Relaxed structures: Hf5SiN8

Hydrostatic pressure was applied to Hf5SiN8. The atoms and the lattice relaxed at each pressure.

Hf5SiN8 (I-4), at 2 GPa, relaxed in PBE (VASP):
{"group": "I-4", "cell": {"a": 7.397, "c": 6.612}, "sites": [["Hf", "2d", 0, 0.5, 0.75], ["Hf", "8g", 0.1964, 0.7466, 0.1234], ["N", "8g", 0.0304, 0.7432, 0.8834], ["N", "8g", 0.0406, 0.7826, 0.3901], ["Si", "2b", 0, 0, 0.5]]}

Hf5SiN8 (I-4), at 4 GPa, relaxed in PBE (VASP):
{"group": "I-4", "cell": {"a": 7.358, "c": 6.579}, "sites": [["Hf", "2d", 0, 0.5, 0.75], ["Hf", "8g", 0.1968, 0.747, 0.1237], ["N", "8g", 0.0327, 0.7458, 0.8801], ["N", "8g", 0.0412, 0.7804, 0.3924], ["Si", "2b", 0, 0, 0.5]]}

Hf5SiN8 (I-4), at 8 GPa, relaxed in PBE (VASP):
{"group": "I-4", "cell": {"a": 7.274, "c": 6.533}, "sites": [["Hf", "2d", 0, 0.5, 0.75], ["Hf", "8g", 0.1959, 0.7481, 0.1247], ["N", "8g", 0.0371, 0.7512, 0.8731], ["N", "8g", 0.0419, 0.7757, 0.3972], ["Si", "2b", 0, 0, 0.5]]}
